Monoclinic InVSe4 from first principles

The starting structure is that of MnTe2 (Pa-3), with Te replaced by Se and Mn replaced by equal parts of In and V in one ordered arrangement.

Method
PBEsol: plane-wave DFT (VASP), gave the structure
MACE-MPA-0: machine-learned potential, relaxed for itself

Computing times, on virtual CPUs of a shared server
Method | k-points | One run
PBEsol (VASP) | 5×5×5 | 3 min on 8 CPUs
MACE-MPA-0 | n/a | under 1 s on 1 CPU
One run is the wall time to compute the 12-atom cell from scratch, at fixed geometry with those k-points, plus any analysis of its bands, orbitals and charges, which differs between methods.

The density of states is a broadened average over interpolated bands, and can be 20% or more from the value at the Fermi level itself. The spins were started parallel, and another order may lie lower. The k-mesh alone can make changes of about 3% in the density of states, so its trend here is hardly resolved.

Structure
data_InVSe4
_symmetry_space_group_name_H-M 'P21/c'
_symmetry_Int_Tables_number 14
_cell_length_a 6.267
_cell_length_b 6.345
_cell_length_c 6.361
_cell_angle_alpha 90
_cell_angle_beta 91.8
_cell_angle_gamma 90
loop_
_atom_site_label
_atom_site_fract_x
_atom_site_fract_y
_atom_site_fract_z
V1 0.5 0 0.5
Se1 0.402 0.1443 0.1458
Se2 0.1426 0.6037 0.1016
In1 0 0 0

Stability
At 0 K, MACE-MPA-0 finds no imaginary vibration at the zone centre.

Properties
Property | Method and value
Formation energy (eV/atom) | PBEsol gives −0.439, MACE-MPA-0 gives −0.412
Spin moment per atom (μB) | PBEsol gives 0.24
Volume per atom (Å³) | PBEsol gives 21.07, MACE-MPA-0 gives 22.39
Bulk modulus (GPa) | MACE-MPA-0 gives 59
Density of states within 0.4 eV of E_F (states/eV per atom) | PBEsol gives 0.53

It has no band gap in PBEsol, and the states at the Fermi level are mainly V d and Se p.